Relaxed structures: EuBrI

In EuBrI, one Br atom in 8 was replaced by S or Cl. All runs used one cell of 24 atoms, in which the atoms and the lattice relaxed.

EuBrI (Pnma), spin-polarized, relaxed in r2SCAN:
{"group": "Pnma", "cell": {"a": 8.424, "b": 4.793, "c": 9.766}, "sites": [["Br", "4c", 0.1445, 0.25, 0.9354], ["Eu", "4c", 0.2257, 0.75, 0.1281], ["I", "4c", 0.0264, 0.25, 0.3326]]}

S substituting for Br in EuBrI (Pnma), 1 in 8, spin-polarized, relaxed in PBEsol:
24
Lattice="0 -9.3536 0 8.2061 -4.6768 0.0329 0.0381 -4.6768 9.4456" pbc="T T T"
Br 1.196 -5.784 0.629
Br 1.196 -1.231 0.629
Eu 6.389 -10.7 1.083
Eu 6.389 -5.668 1.083
I 3.842 -8.184 1.578
I 3.866 -3.508 1.601
I 8.039 -12.861 3.186
I 8.033 -8.184 3.237
Eu 2.284 -10.53 3.52
Eu 2.284 -5.839 3.52
Br 5.338 -10.521 4.12
Br 5.338 -5.848 4.12
Br 3 -8.184 5.342
Br 2.916 -12.861 5.397
Eu 5.956 -12.861 5.953
Eu 6.065 -8.184 6.169
I 0.263 -10.461 6.286
I 0.263 -5.908 6.286
I 4.328 -15.195 7.892
I 4.328 -10.527 7.892
Eu 1.895 -8.184 8.194
Eu 1.63 -12.861 8.308
S 7.064 -17.538 8.848
Br 7.031 -12.861 8.867

S substituting for Br in EuBrI (Pnma), 1 in 8, spin-polarized, relaxed in r2SCAN:
24
Lattice="0 -9.5989 0 8.3926 -4.7995 0.0311 0.0361 -4.7995 9.6226" pbc="T T T"
Br 1.218 -5.936 0.639
Br 1.218 -1.263 0.639
Eu 6.543 -10.994 1.068
Eu 6.543 -5.805 1.068
I 3.91 -8.399 1.622
I 3.958 -3.6 1.639
I 8.217 -13.199 3.231
I 8.224 -8.399 3.296
Eu 2.344 -10.805 3.605
Eu 2.344 -5.993 3.605
Br 5.455 -10.8 4.197
Br 5.455 -5.998 4.197
Br 3.064 -8.399 5.446
Br 2.987 -13.199 5.5
Eu 6.079 -13.199 6.04
Eu 6.197 -8.399 6.276
I 0.272 -10.734 6.417
I 0.272 -6.064 6.417
I 4.43 -15.604 8.028
I 4.43 -10.793 8.028
Eu 1.926 -8.399 8.362
Eu 1.648 -13.199 8.486
S 7.231 -17.998 9.005
Br 7.181 -13.199 9.033

Cl substituting for Br in EuBrI (Pnma), 1 in 8, spin-polarized, relaxed in PBEsol:
24
Lattice="0 -9.316 0 8.2148 -4.658 0.0006 0.0007 -4.658 9.5307" pbc="T T T"
Br 1.179 -5.828 0.607
Br 1.179 -1.159 0.607
Eu 6.363 -10.533 1.195
Eu 6.363 -5.77 1.195
I 3.889 -8.152 1.569
I 3.883 -3.494 1.581
I 7.997 -12.81 3.183
I 8.004 -8.152 3.178
Eu 2.254 -10.482 3.522
Eu 2.254 -5.821 3.522
Br 5.304 -10.467 4.147
Br 5.304 -5.836 4.147
Br 2.923 -12.81 5.398
Br 2.918 -8.152 5.383
Eu 5.962 -12.81 5.997
Eu 5.985 -8.152 6.078
I 0.214 -10.49 6.364
I 0.214 -5.813 6.364
I 4.342 -15.159 7.952
I 4.342 -10.46 7.952
Eu 1.795 -12.81 8.3
Eu 1.857 -8.152 8.283
Cl 7.04 -17.468 8.939
Br 7.023 -12.81 8.913

Cl substituting for Br in EuBrI (Pnma), 1 in 8, spin-polarized, relaxed in r2SCAN:
24
Lattice="0 -9.5703 0 8.4005 -4.7852 0.0071 0.0083 -4.7852 9.7192" pbc="T T T"
Br 1.205 -5.986 0.619
Br 1.205 -1.192 0.619
Eu 6.514 -10.821 1.199
Eu 6.514 -5.927 1.199
I 3.97 -8.374 1.614
I 3.975 -3.589 1.626
I 8.184 -13.159 3.241
I 8.197 -8.374 3.238
Eu 2.313 -10.769 3.617
Eu 2.313 -5.979 3.617
Br 5.425 -10.754 4.23
Br 5.425 -5.994 4.23
Br 2.998 -13.159 5.514
Br 2.982 -8.374 5.494
Eu 6.096 -13.159 6.098
Eu 6.116 -8.374 6.171
I 0.218 -10.784 6.504
I 0.218 -5.964 6.504
I 4.453 -15.582 8.101
I 4.453 -10.737 8.101
Eu 1.831 -13.159 8.49
Eu 1.899 -8.374 8.47
Cl 7.213 -17.944 9.129
Br 7.188 -13.159 9.092
